Relaxed structures from a DFT study of Cd on Zr's site in ZrO2 (Pca21)

They can include metastable forms and reference structures, such as a clean host or a free molecule. Learned potentials proposed many of the starting structures, and made any amorphous part.

A periodic cell (CdO64Zr31), relaxed in DD-RSH-CAM:
96
Lattice="10.5722 0 0 5.2861 -10.1442 0 5.2861 0 -10.1948" pbc="T T T"
Zr 18.67 -6.27 -10.187
Zr 10.681 -3.857 -10.157
Zr 16.051 -3.857 -10.169
Zr 13.371 -1.222 -10.17
Zr 8.047 -1.149 -10.184
Zr 16.055 -9.095 -10.149
Cd 10.624 -8.94 -10.135
Zr 13.345 -6.007 -10.008
O 14.619 -9.971 -8.912
O 17.308 -5.227 -8.894
O 9.371 -4.924 -8.908
O 14.685 -4.885 -8.898
O 11.958 -0.186 -8.924
O 19.819 -10.05 -8.842
O 11.999 -5.124 -8.825
O 6.75 -0.218 -8.832
O 16.576 -7.935 -8.427
O 8.65 -7.306 -8.415
O 13.966 -7.235 -8.373
O 6.001 -2.852 -8.393
O 11.273 -2.815 -8.374
O 13.937 -2.254 -8.381
O 8.647 -2.238 -8.415
O 11.408 -7.801 -8.342
Zr 18.336 -8.975 -7.646
Zr 13.015 -8.928 -7.633
Zr 10.385 -6.262 -7.605
Zr 15.707 -6.286 -7.609
Zr 7.745 -3.866 -7.619
Zr 5.12 -1.163 -7.64
Zr 10.352 -1.188 -7.62
Zr 13.031 -3.814 -7.54
O 14.384 -4.911 -6.351
O 11.74 -0.15 -6.39
O 9.11 -9.968 -6.331
O 14.382 -9.972 -6.349
O 6.446 -5.22 -6.34
O 11.72 -5.212 -6.314
O 9.077 -4.894 -6.341
O 6.444 -0.132 -6.331
O 7.181 -7.918 -5.863
O 9.83 -7.286 -5.869
O 4.531 -2.234 -5.858
O 9.814 -2.212 -5.853
O 12.484 -7.921 -5.818
O 15.135 -7.287 -5.837
O 7.173 -2.827 -5.843
O 12.449 -2.835 -5.811
Zr 16.014 -8.957 -5.08
Zr 10.733 -8.92 -5.082
Zr 8.067 -6.272 -5.085
Zr 13.367 -6.258 -5.081
Zr 5.438 -3.881 -5.07
Zr 10.695 -3.852 -5.063
Zr 8.078 -1.178 -5.064
Zr 13.385 -1.187 -5.101
O 12.026 -0.172 -3.874
O 9.381 -9.999 -3.817
O 14.694 -9.991 -3.812
O 6.752 -5.222 -3.792
O 12 -5.235 -3.79
O 9.38 -4.91 -3.811
O 14.65 -4.912 -3.813
O 6.741 -0.145 -3.785
O 8.718 -7.319 -3.393
O 11.292 -7.906 -3.304
O 13.944 -7.314 -3.341
O 6.01 -2.871 -3.282
O 11.274 -2.843 -3.274
O 3.365 -2.221 -3.308
O 8.654 -2.242 -3.311
O 6.078 -7.925 -3.25
Zr 7.845 -9.044 -2.658
Zr 10.415 -6.22 -2.617
Zr 13.047 -8.949 -2.518
Zr 5.085 -6.278 -2.526
Zr 7.761 -3.874 -2.526
Zr 13.037 -3.861 -2.53
Zr 5.124 -1.216 -2.524
Zr 10.418 -1.148 -2.483
O 14.283 -10.094 -1.33
O 9.174 -10.026 -1.292
O 3.803 -4.852 -1.26
O 9.132 -4.919 -1.251
O 1.309 -0.1 -1.328
O 6.456 -5.292 -1.192
O 11.721 -5.26 -1.25
O 6.469 -0.218 -1.248
O 8.129 -7.775 -0.865
O 12.329 -7.898 -0.773
O 9.54 -7.458 -0.807
O 4.454 -7.221 -0.845
O 1.9 -2.84 -0.756
O 7.194 -2.907 -0.733
O 4.55 -2.213 -0.744
O 9.852 -2.209 -0.727

A periodic cell (CdO64Zr31, charge -1, net moment 1 μB), relaxed in DD-RSH-CAM:
96
Lattice="10.5722 0 0 5.2861 -10.1442 0 5.2861 0 -10.1948" pbc="T T T"
Zr 15.999 -8.95 -10.181
Zr 18.706 -6.267 -10.188
Zr 10.717 -3.868 -10.182
Zr 16.065 -3.863 -10.175
Zr 13.351 -1.203 -10.164
Cd 10.654 -8.952 -10.124
Zr 13.446 -6.1 -10.124
O 14.647 -9.977 -8.925
O 12.044 -5.2 -8.891
O 17.338 -5.235 -8.903
O 9.397 -4.911 -8.914
O 14.701 -4.91 -8.904
O 11.972 -0.172 -8.934
O 19.829 -10.059 -8.846
O 6.768 -0.234 -8.835
O 16.591 -7.934 -8.401
O 8.663 -7.296 -8.395
O 13.958 -7.283 -8.418
O 6.014 -2.867 -8.384
O 11.301 -2.841 -8.411
O 13.947 -2.271 -8.395
O 8.666 -2.239 -8.409
O 11.35 -7.898 -8.16
Zr 18.344 -8.984 -7.661
Zr 10.385 -1.191 -7.657
Zr 13.03 -8.946 -7.624
Zr 10.398 -6.271 -7.601
Zr 15.714 -6.284 -7.622
Zr 7.773 -3.878 -7.63
Zr 13.042 -3.866 -7.592
Zr 5.128 -1.173 -7.649
O 14.409 -9.995 -6.367
O 6.458 -5.235 -6.354
O 14.394 -4.924 -6.365
O 11.763 -0.167 -6.403
O 9.127 -9.977 -6.339
O 11.741 -5.231 -6.332
O 9.092 -4.917 -6.342
O 6.469 -0.17 -6.329
O 7.207 -7.935 -5.854
O 15.141 -7.294 -5.856
O 4.553 -2.236 -5.862
O 9.841 -2.232 -5.868
O 9.848 -7.277 -5.805
O 7.197 -2.854 -5.847
O 12.475 -2.86 -5.836
O 12.529 -7.964 -5.749
Zr 16.02 -8.97 -5.11
Zr 10.751 -8.945 -5.082
Zr 8.087 -6.287 -5.066
Zr 13.379 -6.264 -5.066
Zr 5.449 -3.888 -5.087
Zr 10.712 -3.877 -5.058
Zr 8.096 -1.192 -5.082
Zr 13.394 -1.208 -5.111
O 12.031 -0.165 -3.898
O 9.385 -10 -3.814
O 14.691 -9.99 -3.828
O 6.752 -5.223 -3.809
O 12.032 -5.232 -3.8
O 9.394 -4.933 -3.797
O 14.671 -4.913 -3.821
O 6.748 -0.17 -3.796
O 6.043 -7.936 -3.299
O 11.286 -7.932 -3.275
O 8.669 -7.316 -3.314
O 13.949 -7.293 -3.302
O 6.005 -2.853 -3.302
O 11.287 -2.854 -3.286
O 8.662 -2.252 -3.338
O 3.365 -2.214 -3.309
Zr 7.783 -9.042 -2.643
Zr 13.051 -8.959 -2.528
Zr 5.115 -6.274 -2.528
Zr 10.408 -6.274 -2.528
Zr 7.764 -3.876 -2.546
Zr 13.047 -3.87 -2.532
Zr 5.13 -1.196 -2.522
Zr 10.406 -1.175 -2.494
O 1.294 -0.236 -1.36
O 14.273 -10.118 -1.343
O 9.105 -9.928 -1.264
O 11.768 -5.245 -1.261
O 9.147 -4.857 -1.257
O 3.838 -4.845 -1.273
O 6.414 -0.138 -1.262
O 6.504 -5.24 -1.248
O 7.331 -7.852 -0.813
O 4.572 -7.17 -0.806
O 7.183 -2.854 -0.778
O 4.553 -2.191 -0.752
O 12.486 -7.926 -0.744
O 9.794 -7.273 -0.739
O 1.926 -2.871 -0.734
O 9.858 -2.221 -0.729
Zr 2.768 -1.148 0.001

A periodic cell (CdO64Zr31, charge -2), relaxed in DD-RSH-CAM:
96
Lattice="10.5722 0 0 5.2861 -10.1442 0 5.2861 0 -10.1948" pbc="T T T"
Zr 16.004 -8.95 -10.183
Zr 13.378 -6.264 -10.189
Zr 10.714 -3.867 -10.185
Zr 16.027 -3.886 -10.164
Zr 8.058 -1.16 -10.189
Zr 13.369 -1.195 -10.169
Cd 10.706 -8.899 -10.136
O 19.855 -10.053 -8.855
O 14.662 -9.992 -8.919
O 12.03 -5.232 -8.918
O 17.315 -5.236 -8.899
O 9.383 -4.912 -8.917
O 14.683 -4.924 -8.904
O 11.99 -0.178 -8.925
O 6.782 -0.242 -8.815
O 16.594 -7.936 -8.399
O 8.662 -7.292 -8.394
O 13.962 -7.312 -8.425
O 6.008 -2.868 -8.385
O 11.305 -2.856 -8.401
O 13.953 -2.272 -8.402
O 8.672 -2.247 -8.401
O 11.352 -7.896 -8.157
Zr 18.35 -8.98 -7.663
Zr 10.393 -1.197 -7.65
Zr 13.032 -8.957 -7.616
Zr 10.401 -6.267 -7.61
Zr 15.702 -6.274 -7.639
Zr 7.762 -3.882 -7.633
Zr 13.052 -3.894 -7.63
Zr 5.125 -1.171 -7.643
O 14.404 -10.005 -6.365
O 6.456 -5.23 -6.358
O 14.394 -4.924 -6.365
O 11.763 -0.167 -6.39
O 9.117 -9.976 -6.34
O 11.752 -5.229 -6.346
O 9.096 -4.913 -6.35
O 6.46 -0.166 -6.317
O 7.216 -7.925 -5.87
O 15.137 -7.298 -5.873
O 7.204 -2.849 -5.853
O 9.851 -2.228 -5.861
O 12.531 -7.961 -5.75
O 9.855 -7.274 -5.807
O 12.491 -2.853 -5.845
O 4.556 -2.225 -5.85
Zr 16.036 -8.959 -5.105
Zr 10.743 -8.944 -5.067
Zr 8.092 -6.278 -5.071
Zr 13.39 -6.27 -5.067
Zr 5.453 -3.877 -5.082
Zr 10.734 -3.873 -5.068
Zr 8.098 -1.193 -5.074
Zr 13.387 -1.19 -5.083
O 12.037 -0.136 -3.859
O 9.405 -10 -3.808
O 14.699 -9.985 -3.831
O 6.778 -5.2 -3.821
O 12.045 -5.222 -3.806
O 9.409 -4.917 -3.808
O 14.689 -4.918 -3.817
O 6.762 -0.161 -3.792
O 6.022 -7.902 -3.353
O 11.294 -7.927 -3.278
O 8.677 -7.296 -3.317
O 13.942 -7.296 -3.314
O 6.01 -2.836 -3.312
O 11.299 -2.843 -3.298
O 3.367 -2.215 -3.3
O 8.664 -2.243 -3.336
Zr 7.748 -8.952 -2.521
Zr 13.06 -8.958 -2.523
Zr 5.118 -6.276 -2.51
Zr 10.412 -6.267 -2.53
Zr 7.768 -3.869 -2.532
Zr 13.047 -3.864 -2.521
Zr 5.128 -1.18 -2.52
Zr 10.422 -1.166 -2.502
O 14.293 -10.116 -1.351
O 9.128 -9.95 -1.259
O 6.452 -5.185 -1.274
O 11.759 -5.232 -1.265
O 9.104 -4.913 -1.27
O 3.819 -4.833 -1.266
O 1.292 -0.264 -1.329
O 6.43 -0.142 -1.26
O 7.268 -7.828 -0.864
O 4.479 -7.165 -0.826
O 7.182 -2.839 -0.769
O 4.549 -2.194 -0.751
O 12.492 -7.942 -0.741
O 9.884 -7.263 -0.746
O 1.917 -2.877 -0.722
O 9.848 -2.249 -0.749
Zr 13.401 -6.265 0

A periodic cell (CdO64Zr31, charge -1, net moment 1 μB), relaxed in DD-RSH-CAM:
96
Lattice="10.5722 0 0 5.2861 -10.1442 0 5.2861 0 -10.1948" pbc="T T T"
Zr 16.007 -8.963 -10.182
Zr 18.7 -6.267 -10.189
Zr 10.717 -3.866 -10.181
Zr 16.059 -3.861 -10.173
Zr 13.356 -1.201 -10.167
Cd 10.672 -8.943 -10.13
Zr 13.426 -6.106 -10.122
O 19.838 -10.052 -8.856
O 14.644 -9.973 -8.93
O 12.033 -5.196 -8.884
O 17.33 -5.231 -8.9
O 9.394 -4.912 -8.913
O 14.696 -4.908 -8.91
O 11.972 -0.171 -8.934
O 6.766 -0.229 -8.84
O 16.587 -7.931 -8.404
O 8.66 -7.295 -8.398
O 13.959 -7.271 -8.394
O 6.015 -2.862 -8.388
O 11.298 -2.84 -8.403
O 13.943 -2.264 -8.39
O 8.664 -2.237 -8.412
O 11.351 -7.89 -8.185
Zr 18.344 -8.983 -7.664
Zr 5.127 -1.171 -7.651
Zr 10.381 -1.189 -7.656
Zr 13.028 -8.941 -7.627
Zr 10.399 -6.269 -7.602
Zr 15.71 -6.279 -7.623
Zr 7.768 -3.876 -7.629
Zr 13.044 -3.865 -7.594
O 14.407 -9.99 -6.37
O 6.46 -5.232 -6.353
O 14.396 -4.92 -6.361
O 11.76 -0.167 -6.403
O 9.125 -9.976 -6.345
O 11.742 -5.228 -6.331
O 9.095 -4.911 -6.344
O 6.464 -0.165 -6.332
O 7.205 -7.935 -5.857
O 4.55 -2.232 -5.86
O 9.842 -2.227 -5.867
O 12.526 -7.958 -5.758
O 9.85 -7.278 -5.815
O 15.144 -7.291 -5.849
O 12.476 -2.858 -5.835
O 7.195 -2.85 -5.847
Zr 16.023 -8.968 -5.106
Zr 10.749 -8.943 -5.084
Zr 8.087 -6.284 -5.076
Zr 13.382 -6.263 -5.067
Zr 5.449 -3.884 -5.085
Zr 10.714 -3.874 -5.058
Zr 8.094 -1.189 -5.085
Zr 13.395 -1.202 -5.109
O 12.031 -0.167 -3.89
O 9.384 -9.996 -3.815
O 14.694 -9.991 -3.83
O 6.758 -5.22 -3.811
O 12.03 -5.232 -3.801
O 9.392 -4.933 -3.801
O 14.673 -4.915 -3.821
O 6.749 -0.167 -3.798
O 6.042 -7.936 -3.295
O 11.285 -7.933 -3.278
O 8.677 -7.317 -3.331
O 13.947 -7.297 -3.305
O 6.007 -2.855 -3.301
O 11.288 -2.852 -3.285
O 3.363 -2.217 -3.309
O 8.661 -2.249 -3.339
Zr 7.786 -9.035 -2.632
Zr 13.051 -8.962 -2.529
Zr 5.113 -6.277 -2.528
Zr 10.407 -6.27 -2.54
Zr 7.765 -3.869 -2.545
Zr 13.048 -3.873 -2.533
Zr 5.127 -1.198 -2.525
Zr 10.407 -1.171 -2.493
O 1.285 -0.221 -1.352
O 14.276 -10.112 -1.345
O 9.121 -9.957 -1.277
O 11.759 -5.248 -1.258
O 3.836 -4.851 -1.271
O 9.144 -4.867 -1.261
O 6.422 -0.149 -1.263
O 6.495 -5.242 -1.246
O 7.419 -7.858 -0.818
O 4.545 -7.181 -0.805
O 7.187 -2.859 -0.77
O 4.555 -2.198 -0.751
O 12.468 -7.923 -0.749
O 9.772 -7.292 -0.747
O 1.924 -2.868 -0.74
O 9.856 -2.219 -0.728
Zr 2.769 -1.152 0
